Relaxed structures: Ti4IrNi3

Biaxial strain was applied to Ti4IrNi3 in the (0001) plane. Positive strain is tensile. Indices refer to the conventional cell of the ordered crystal (R-3m). On the cubic axes of the simpler crystal in which Ni and Ir aren't told apart, (0001) is of the type {111}. The atoms and the rest of the lattice relaxed, so that the only stress is the imposed one.

Ti4IrNi3 (R-3m), unstable to distortion according to a learned potential, relaxed in PBEsol (our DFT code):
{"group": "R-3m", "cell": {"a": 4.236, "c": 20.837}, "sites": [["Ir", "3b", 0, 0, 0.5], ["Ni", "3a", 0, 0, 0], ["Ni", "6c", 0, 0, 0.2427], ["Ti", "6c", 0, 0, 0.1202], ["Ti", "6c", 0, 0, 0.371]]}

Ti4IrNi3 (R-3m), unstable to distortion according to a learned potential, relaxed in SOGGA (VASP):
{"group": "R-3m", "cell": {"a": 4.225, "c": 20.775}, "sites": [["Ir", "3b", 0, 0, 0.5], ["Ni", "3a", 0, 0, 0], ["Ni", "6c", 0, 0, 0.2429], ["Ti", "6c", 0, 0, 0.1203], ["Ti", "6c", 0, 0, 0.3711]]}

Ti4IrNi3 (R-3m), unstable to distortion according to a learned potential, relaxed in r2SCAN+rVV10 (our DFT code):
{"group": "R-3m", "cell": {"a": 4.249, "c": 20.905}, "sites": [["Ir", "3b", 0, 0, 0.5], ["Ni", "3a", 0, 0, 0], ["Ni", "6c", 0, 0, 0.2427], ["Ti", "6c", 0, 0, 0.1203], ["Ti", "6c", 0, 0, 0.3711]]}

Ti4IrNi3 (R-3m), unstable to distortion according to a learned potential, relaxed in HSE03 (our DFT code):
{"group": "R-3m", "cell": {"a": 4.241, "c": 21.171}, "sites": [["Ir", "3b", 0, 0, 0.5], ["Ni", "3a", 0, 0, 0], ["Ni", "6c", 0, 0, 0.2396], ["Ti", "6c", 0, 0, 0.1205], ["Ti", "6c", 0, 0, 0.3722]]}

Ti4IrNi3 (R-3m), unstable to distortion according to a learned potential, relaxed in HSE06 (our DFT code):
{"group": "R-3m", "cell": {"a": 4.227, "c": 21.349}, "sites": [["Ir", "3b", 0, 0, 0.5], ["Ni", "3a", 0, 0, 0], ["Ni", "6c", 0, 0, 0.2378], ["Ti", "6c", 0, 0, 0.1204], ["Ti", "6c", 0, 0, 0.3725]]}

Ti4IrNi3 (R-3m), -1.6% biaxial strain in the (0001) plane, relaxed in r2SCAN (our DFT code):
{"group": "R-3m", "cell": {"a": 4.193, "c": 21.402}, "sites": [["Ir", "3b", 0, 0, 0.5], ["Ni", "3a", 0, 0, 0], ["Ni", "6c", 0, 0, 0.2418], ["Ti", "6c", 0, 0, 0.1202], ["Ti", "6c", 0, 0, 0.3714]]}

Ti4IrNi3 (R-3m), -1.6% biaxial strain in the (0001) plane, relaxed in PBEsol (our DFT code):
{"group": "R-3m", "cell": {"a": 4.168, "c": 21.232}, "sites": [["Ir", "3b", 0, 0, 0.5], ["Ni", "3a", 0, 0, 0], ["Ni", "6c", 0, 0, 0.242], ["Ti", "6c", 0, 0, 0.12], ["Ti", "6c", 0, 0, 0.3711]]}

Ti4IrNi3 (R-3m), -1.6% biaxial strain in the (0001) plane, relaxed in SOGGA (VASP):
{"group": "R-3m", "cell": {"a": 4.158, "c": 21.157}, "sites": [["Ir", "3b", 0, 0, 0.5], ["Ni", "3a", 0, 0, 0], ["Ni", "6c", 0, 0, 0.2423], ["Ti", "6c", 0, 0, 0.1201], ["Ti", "6c", 0, 0, 0.3711]]}

Ti4IrNi3 (R-3m), -1.6% biaxial strain in the (0001) plane, relaxed in r2SCAN+rVV10 (our DFT code):
{"group": "R-3m", "cell": {"a": 4.181, "c": 21.33}, "sites": [["Ir", "3b", 0, 0, 0.5], ["Ni", "3a", 0, 0, 0], ["Ni", "6c", 0, 0, 0.2418], ["Ti", "6c", 0, 0, 0.1201], ["Ti", "6c", 0, 0, 0.3713]]}

Ti4IrNi3 (R-3m), -1.6% biaxial strain in the (0001) plane, relaxed in HSE03 (our DFT code):
{"group": "R-3m", "cell": {"a": 4.174, "c": 21.693}, "sites": [["Ir", "3b", 0, 0, 0.5], ["Ni", "3a", 0, 0, 0], ["Ni", "6c", 0, 0, 0.2378], ["Ti", "6c", 0, 0, 0.1204], ["Ti", "6c", 0, 0, 0.3723]]}

Ti4IrNi3 (R-3m), -1.6% biaxial strain in the (0001) plane, relaxed in HSE06 (our DFT code):
{"group": "R-3m", "cell": {"a": 4.159, "c": 21.805}, "sites": [["Ir", "3b", 0, 0, 0.5], ["Ni", "3a", 0, 0, 0], ["Ni", "6c", 0, 0, 0.2369], ["Ti", "6c", 0, 0, 0.1203], ["Ti", "6c", 0, 0, 0.3724]]}

Ti4IrNi3 (R-3m), -0.8% biaxial strain in the (0001) plane, relaxed in r2SCAN (our DFT code):
{"group": "R-3m", "cell": {"a": 4.227, "c": 21.181}, "sites": [["Ir", "3b", 0, 0, 0.5], ["Ni", "3a", 0, 0, 0], ["Ni", "6c", 0, 0, 0.2423], ["Ti", "6c", 0, 0, 0.1203], ["Ti", "6c", 0, 0, 0.3713]]}

Ti4IrNi3 (R-3m), -0.8% biaxial strain in the (0001) plane, relaxed in PBEsol (our DFT code):
{"group": "R-3m", "cell": {"a": 4.202, "c": 21.029}, "sites": [["Ir", "3b", 0, 0, 0.5], ["Ni", "3a", 0, 0, 0], ["Ni", "6c", 0, 0, 0.2424], ["Ti", "6c", 0, 0, 0.1201], ["Ti", "6c", 0, 0, 0.371]]}

Ti4IrNi3 (R-3m), -0.8% biaxial strain in the (0001) plane, relaxed in SOGGA (VASP):
{"group": "R-3m", "cell": {"a": 4.191, "c": 20.961}, "sites": [["Ir", "3b", 0, 0, 0.5], ["Ni", "3a", 0, 0, 0], ["Ni", "6c", 0, 0, 0.2426], ["Ti", "6c", 0, 0, 0.1202], ["Ti", "6c", 0, 0, 0.3711]]}

Ti4IrNi3 (R-3m), -0.8% biaxial strain in the (0001) plane, relaxed in r2SCAN+rVV10 (our DFT code):
{"group": "R-3m", "cell": {"a": 4.215, "c": 21.112}, "sites": [["Ir", "3b", 0, 0, 0.5], ["Ni", "3a", 0, 0, 0], ["Ni", "6c", 0, 0, 0.2423], ["Ti", "6c", 0, 0, 0.1202], ["Ti", "6c", 0, 0, 0.3712]]}

Ti4IrNi3 (R-3m), -0.8% biaxial strain in the (0001) plane, relaxed in HSE03 (our DFT code):
{"group": "R-3m", "cell": {"a": 4.208, "c": 21.429}, "sites": [["Ir", "3b", 0, 0, 0.5], ["Ni", "3a", 0, 0, 0], ["Ni", "6c", 0, 0, 0.2386], ["Ti", "6c", 0, 0, 0.1204], ["Ti", "6c", 0, 0, 0.3723]]}

Ti4IrNi3 (R-3m), -0.8% biaxial strain in the (0001) plane, relaxed in HSE06 (our DFT code):
{"group": "R-3m", "cell": {"a": 4.193, "c": 21.574}, "sites": [["Ir", "3b", 0, 0, 0.5], ["Ni", "3a", 0, 0, 0], ["Ni", "6c", 0, 0, 0.2373], ["Ti", "6c", 0, 0, 0.1204], ["Ti", "6c", 0, 0, 0.3725]]}

Ti4IrNi3 (R-3m), +0.8% biaxial strain in the (0001) plane, relaxed in r2SCAN (our DFT code):
{"group": "R-3m", "cell": {"a": 4.295, "c": 20.778}, "sites": [["Ir", "3b", 0, 0, 0.5], ["Ni", "3a", 0, 0, 0], ["Ni", "6c", 0, 0, 0.2432], ["Ti", "6c", 0, 0, 0.1205], ["Ti", "6c", 0, 0, 0.3712]]}

Ti4IrNi3 (R-3m), +0.8% biaxial strain in the (0001) plane, relaxed in PBEsol (our DFT code):
{"group": "R-3m", "cell": {"a": 4.27, "c": 20.657}, "sites": [["Ir", "3b", 0, 0, 0.5], ["Ni", "3a", 0, 0, 0], ["Ni", "6c", 0, 0, 0.2431], ["Ti", "6c", 0, 0, 0.1204], ["Ti", "6c", 0, 0, 0.371]]}

Ti4IrNi3 (R-3m), +0.8% biaxial strain in the (0001) plane, relaxed in SOGGA (VASP):
{"group": "R-3m", "cell": {"a": 4.259, "c": 20.602}, "sites": [["Ir", "3b", 0, 0, 0.5], ["Ni", "3a", 0, 0, 0], ["Ni", "6c", 0, 0, 0.2432], ["Ti", "6c", 0, 0, 0.1204], ["Ti", "6c", 0, 0, 0.3711]]}

Ti4IrNi3 (R-3m), +0.8% biaxial strain in the (0001) plane, relaxed in r2SCAN+rVV10 (our DFT code):
{"group": "R-3m", "cell": {"a": 4.283, "c": 20.715}, "sites": [["Ir", "3b", 0, 0, 0.5], ["Ni", "3a", 0, 0, 0], ["Ni", "6c", 0, 0, 0.2432], ["Ti", "6c", 0, 0, 0.1204], ["Ti", "6c", 0, 0, 0.371]]}

Ti4IrNi3 (R-3m), +0.8% biaxial strain in the (0001) plane, relaxed in HSE03 (our DFT code):
{"group": "R-3m", "cell": {"a": 4.275, "c": 20.928}, "sites": [["Ir", "3b", 0, 0, 0.5], ["Ni", "3a", 0, 0, 0], ["Ni", "6c", 0, 0, 0.2406], ["Ti", "6c", 0, 0, 0.1205], ["Ti", "6c", 0, 0, 0.372]]}

Ti4IrNi3 (R-3m), +0.8% biaxial strain in the (0001) plane, relaxed in HSE06 (our DFT code):
{"group": "R-3m", "cell": {"a": 4.26, "c": 21.107}, "sites": [["Ir", "3b", 0, 0, 0.5], ["Ni", "3a", 0, 0, 0], ["Ni", "6c", 0, 0, 0.2386], ["Ti", "6c", 0, 0, 0.1205], ["Ti", "6c", 0, 0, 0.3725]]}

Ti4IrNi3 (R-3m), +1.6% biaxial strain in the (0001) plane, relaxed in r2SCAN (our DFT code):
{"group": "R-3m", "cell": {"a": 4.329, "c": 20.603}, "sites": [["Ir", "3b", 0, 0, 0.5], ["Ni", "3a", 0, 0, 0], ["Ni", "6c", 0, 0, 0.2437], ["Ti", "6c", 0, 0, 0.1206], ["Ti", "6c", 0, 0, 0.3711]]}

Ti4IrNi3 (R-3m), +1.6% biaxial strain in the (0001) plane, relaxed in PBEsol (our DFT code):
{"group": "R-3m", "cell": {"a": 4.304, "c": 20.491}, "sites": [["Ir", "3b", 0, 0, 0.5], ["Ni", "3a", 0, 0, 0], ["Ni", "6c", 0, 0, 0.2434], ["Ti", "6c", 0, 0, 0.1205], ["Ti", "6c", 0, 0, 0.371]]}

Ti4IrNi3 (R-3m), +1.6% biaxial strain in the (0001) plane, relaxed in SOGGA (VASP):
{"group": "R-3m", "cell": {"a": 4.293, "c": 20.442}, "sites": [["Ir", "3b", 0, 0, 0.5], ["Ni", "3a", 0, 0, 0], ["Ni", "6c", 0, 0, 0.2436], ["Ti", "6c", 0, 0, 0.1206], ["Ti", "6c", 0, 0, 0.3711]]}

Ti4IrNi3 (R-3m), +1.6% biaxial strain in the (0001) plane, relaxed in r2SCAN+rVV10 (our DFT code):
{"group": "R-3m", "cell": {"a": 4.317, "c": 20.542}, "sites": [["Ir", "3b", 0, 0, 0.5], ["Ni", "3a", 0, 0, 0], ["Ni", "6c", 0, 0, 0.2436], ["Ti", "6c", 0, 0, 0.1205], ["Ti", "6c", 0, 0, 0.371]]}

Ti4IrNi3 (R-3m), +1.6% biaxial strain in the (0001) plane, relaxed in HSE03 (our DFT code):
{"group": "R-3m", "cell": {"a": 4.309, "c": 20.72}, "sites": [["Ir", "3b", 0, 0, 0.5], ["Ni", "3a", 0, 0, 0], ["Ni", "6c", 0, 0, 0.2414], ["Ti", "6c", 0, 0, 0.1206], ["Ti", "6c", 0, 0, 0.3718]]}

Ti4IrNi3 (R-3m), +1.6% biaxial strain in the (0001) plane, relaxed in HSE06 (our DFT code):
{"group": "R-3m", "cell": {"a": 4.294, "c": 20.817}, "sites": [["Ir", "3b", 0, 0, 0.5], ["Ni", "3a", 0, 0, 0], ["Ni", "6c", 0, 0, 0.2401], ["Ti", "6c", 0, 0, 0.1205], ["Ti", "6c", 0, 0, 0.3722]]}

Ti4IrNi3 (R-3m), +1.6% biaxial strain in the (0001) plane, other dimensions held, relaxed in r2SCAN (our DFT code):
{"group": "R-3m", "cell": {"a": 4.329, "c": 20.971}, "sites": [["Ir", "3b", 0, 0, 0.5], ["Ni", "3a", 0, 0, 0], ["Ni", "6c", 0, 0, 0.2431], ["Ti", "6c", 0, 0, 0.1208], ["Ti", "6c", 0, 0, 0.3715]]}

Ti4IrNi3 (R-3m), +1.6% biaxial strain in the (0001) plane, other dimensions held, relaxed in PBEsol (our DFT code):
{"group": "R-3m", "cell": {"a": 4.304, "c": 20.837}, "sites": [["Ir", "3b", 0, 0, 0.5], ["Ni", "3a", 0, 0, 0], ["Ni", "6c", 0, 0, 0.243], ["Ti", "6c", 0, 0, 0.1207], ["Ti", "6c", 0, 0, 0.3714]]}

Ti4IrNi3 (R-3m), +1.6% biaxial strain in the (0001) plane, other dimensions held, relaxed in SOGGA (VASP):
{"group": "R-3m", "cell": {"a": 4.293, "c": 20.776}, "sites": [["Ir", "3b", 0, 0, 0.5], ["Ni", "3a", 0, 0, 0], ["Ni", "6c", 0, 0, 0.2432], ["Ti", "6c", 0, 0, 0.1208], ["Ti", "6c", 0, 0, 0.3714]]}

Ti4IrNi3 (R-3m), +1.6% biaxial strain in the (0001) plane, other dimensions held, relaxed in r2SCAN+rVV10 (our DFT code):
{"group": "R-3m", "cell": {"a": 4.317, "c": 20.905}, "sites": [["Ir", "3b", 0, 0, 0.5], ["Ni", "3a", 0, 0, 0], ["Ni", "6c", 0, 0, 0.243], ["Ti", "6c", 0, 0, 0.1207], ["Ti", "6c", 0, 0, 0.3714]]}

Ti4IrNi3 (R-3m), +1.6% biaxial strain in the (0001) plane, other dimensions held, relaxed in HSE03 (our DFT code):
{"group": "R-3m", "cell": {"a": 4.309, "c": 21.168}, "sites": [["Ir", "3b", 0, 0, 0.5], ["Ni", "3a", 0, 0, 0], ["Ni", "6c", 0, 0, 0.2394], ["Ti", "6c", 0, 0, 0.1209], ["Ti", "6c", 0, 0, 0.3726]]}

Ti4IrNi3 (R-3m), +1.6% biaxial strain in the (0001) plane, other dimensions held, relaxed in HSE06 (our DFT code):
{"group": "R-3m", "cell": {"a": 4.294, "c": 21.351}, "sites": [["Ir", "3b", 0, 0, 0.5], ["Ni", "3a", 0, 0, 0], ["Ni", "6c", 0, 0, 0.2376], ["Ti", "6c", 0, 0, 0.1208], ["Ti", "6c", 0, 0, 0.373]]}
